Relaxed structures: In6P5As

Superlattices of In6P5As and Ga6P5As were built with (001) interfaces. Each has n planes of In and then n of Ga, and n was varied. Indices refer to the conventional cell of the ordered crystal (Cm). On the cubic axes of the simpler crystal in which P and As aren't told apart, (001) is of the type {111}. Each stands free: its atoms and lattice relaxed, so the two kinds of layer share one in-plane lattice. The two pure crystals are given unstrained, in the same structure.

In3Ga3P5As (Cm), 1 + 1 superlattice, relaxed in PBEsol (Quantum ESPRESSO):
{"group": "Cm", "cell": {"a": 6.969, "b": 12.073, "c": 6.987, "beta": 109.4}, "sites": [["As", "2a", 0.2961, 0, 0.8894], ["Ga", "2a", 0.1752, 0.5, 0.0028], ["Ga", "4b", 0.1635, 0.1716, 0.0022], ["In", "2a", 0.1648, 0, 0.4932], ["In", "4b", 0.1674, 0.3336, 0.5025], ["P", "2a", 0.2856, 0.5, 0.3589], ["P", "4b", 0.2866, 0.168, 0.3587], ["P", "4b", 0.2966, 0.3338, 0.8894]]}

In3Ga3P5As (Cm), 2 + 2 superlattice, relaxed in PBEsol (Quantum ESPRESSO):
{"group": "Cm", "cell": {"a": 6.964, "b": 12.064, "c": 13.395, "beta": 99.99}, "sites": [["As", "2a", 0.3536, 0.5, 0.5618], ["As", "2a", 0.3543, 0, 0.0644], ["Ga", "2a", 0.1764, 0, 0.5058], ["Ga", "2a", 0.4155, 0.5, 0.7462], ["Ga", "4b", 0.1648, 0.3283, 0.506], ["Ga", "4b", 0.414, 0.1666, 0.7421], ["In", "2a", 0.1698, 0.5, 0.9901], ["In", "2a", 0.4211, 0, 0.2613], ["In", "4b", 0.1602, 0.1711, 0.9905], ["In", "4b", 0.4185, 0.3336, 0.256], ["P", "2a", 0.0989, 0.5, 0.7977], ["P", "2a", 0.1086, 0, 0.3279], ["P", "4b", 0.0994, 0.1676, 0.7979], ["P", "4b", 0.1098, 0.3318, 0.328], ["P", "4b", 0.3544, 0.1662, 0.5626], ["P", "4b", 0.3549, 0.334, 0.0642]]}

Ga6P5As (Cm), relaxed in PBEsol (Quantum ESPRESSO):
{"group": "Cm", "cell": {"a": 6.701, "b": 11.607, "c": 6.701, "beta": 109.45}, "sites": [["As", "2a", 0.2085, 0.5, 0.1247], ["Ga", "2a", 0.3246, 0, 0.9969], ["Ga", "2a", 0.336, 0.5, 0.5089], ["Ga", "4b", 0.3333, 0.1664, 0.4994], ["Ga", "4b", 0.3365, 0.3284, 0.9976], ["P", "2a", 0.2085, 0, 0.6248], ["P", "4b", 0.2082, 0.3321, 0.625], ["P", "4b", 0.2083, 0.1662, 0.1254]]}
